Computed properties of ZrHfSn (P4/nmm)

This crystal was modelled from ZrTiSn (P4/nmm) by replacing Ti by Hf.

Our DFT code relaxed the cell in r2SCAN, with our DFT code's soft PAW datasets, plane waves to 500 eV, Gaussian smearing of 0.1 eV. A copy was also relaxed with PBEsol (our DFT code).

Computing times, on virtual CPUs of a shared AMD EPYC server
Method | k-points | One run
r2SCAN (our DFT code) | 10×10×5 | 67 s on 1 CPU
PBEsol (our DFT code) | 10×10×5 | 34 s on 1 CPU
SCAN (GPAW) | 10×10×5 | not given
HSE06 (our DFT code) | 8×8×4 | 58 s on 6 CPUs
HISS (our DFT code) | 8×8×4 | 1.7 min on 6 CPUs
One run is the wall time to compute the 6-atom cell from scratch, at fixed geometry with those k-points, plus any analysis of its bands, orbitals and charges, which differs between methods.

The plasma energy is the unscreened one, from the bands' slopes on the Fermi surface, which was sampled on a fine grid of its own, and not on the k-mesh. It is not the plasmon's energy, which is shifted by transitions between bands. Among metals that have been measured, Drude fits to optical data mostly come within 10% of such values for simple and noble metals. They are up to about 40% lower for transition metals and their compounds, and lower still for strongly correlated ones. The mean over directions is a root mean square, and can be far from the value in any one direction: here the values in the basal plane and along c differ by a factor of up to 2.4. Spin-orbit coupling can matter with Hf: in tests on metals with 5d elements, it lowered the plasma energy by 5% typically and 17% at most. The resistivity is only the part that phonons cause in a perfect, ordered crystal, by the Boltzmann equation with harmonic phonons and no thermal expansion. In tests, half of 74 compounds measured 1.1 to 2 times r2SCAN's value, or 1.2 to 2.1 times PBEsol's, in part from their defects. A quarter measured more, carbides often several times as much, and a few about a third less than was computed. Spin-orbit coupling is left out, and can matter with Hf: in tests with Ta, W, Re, Ir and Pt, leaving it out put the resistivity 4 to 36% low. The mean over directions is the inverse of the mean conductivity, and is near a polycrystal's value.

{"space_group": "P4/nmm (No. 129, origin choice 1)", "abc_angstrom": [4.143, 4.143, 7.936], "angles": [90, 90, 90], "sites": [["Hf", "2a", 0, 0, 0], ["Zr", "2c", 0.5, 0, 0.3505], ["Sn", "2c", 0, 0.5, 0.2765]]}

Method | Formation energy (eV/atom) | Volume per atom (Å³) | Resistivity from phonons at 300 K (mean over directions), in μΩ cm | Drude plasma energy (mean over directions), in eV
r2SCAN | −0.457 | 22.71 | 42.9 | 3.82
PBEsol | −0.465 | 22.00 | 41.9 | 3.69

It has no band gap in r2SCAN, and the states at the Fermi level are mainly Hf d and Zr d. It has none in HSE06 or HISS either.

At 0 K, r2SCAN finds no imaginary vibration in a supercell of 108 atoms.